Co2AlAg (Pmm2)

Co2AlAg was built from CoAg (P-6m2; itself made from Ag by substitution) by replacing 50% of the Ag by Cu in an ordered pattern, then replacing Cu by Al.

How was it computed?
Structure relaxed by LDA in the program VASP. Also run on that structure: all-electron PBEsol (FLEUR). Relaxed separately: the machine-learned potential SevenNet-l3i5.

Computing times, on virtual CPUs of a shared server
Method | k-points | One run
LDA (VASP) | 15×9×9 | not given
PBEsol (FLEUR) | 15×9×9 | 22 min on 2 CPUs
SevenNet-l3i5 | n/a | under 1 s on 1 CPU
One run is the wall time to compute the 4-atom cell from scratch, at fixed geometry with those k-points, plus any analysis of its bands, orbitals and charges, which differs between methods.

A machine-learned potential finds that this structure, once disturbed, distorts and gains at least 20 meV per atom. The density of states is a broadened average over interpolated bands, and can be 20% or more from the value at the Fermi level itself. The Fermi velocity is from interpolated bands, which at times puts it 10 to 20% too low. Bulk Co2AlAg was computed with parallel spins. At its relaxed geometry under LDA, the lower of two antiparallel starts ends within 15 meV per magnetic atom, so the true order is left open.

Where are the atoms?
data_Co2AlAg
_symmetry_space_group_name_H-M 'Pmm2'
_symmetry_Int_Tables_number 25
_cell_length_a 2.686
_cell_length_b 4.102
_cell_length_c 4.482
_cell_angle_alpha 90
_cell_angle_beta 90
_cell_angle_gamma 90
loop_
_atom_site_label
_atom_site_fract_x
_atom_site_fract_y
_atom_site_fract_z
Co1 0 0 0.0181
Co2 0.5 0 0.4719
Al1 0 0.5 0.3421
Ag1 0.5 0.5 0.8345

What does the calculation predict?
Property | LDA | SevenNet-l3i5 | PBEsol
Formation energy (eV/atom) | 0.065 | 0.097 | n/a
Spin moment per atom (μB) | 0.50 | n/a | 0.59
Volume per atom (Å³) | 12.35 | 13.39 | n/a
Bulk modulus (GPa) | n/a | 146 | n/a
Density of states at E_F (states/eV per atom) | 1.04 | n/a | 0.87
Mean Fermi velocity (10⁵ m/s) | 2.1 | n/a | 2.4

It has no band gap in LDA, and the states at the Fermi level are mainly Co d.

What is known of its stability?
At 0 K, SevenNet-l3i5 finds it unstable, with imaginary vibration in a supercell of 64 atoms (down to 95i cm⁻¹). In LDA it is unstable against its elements.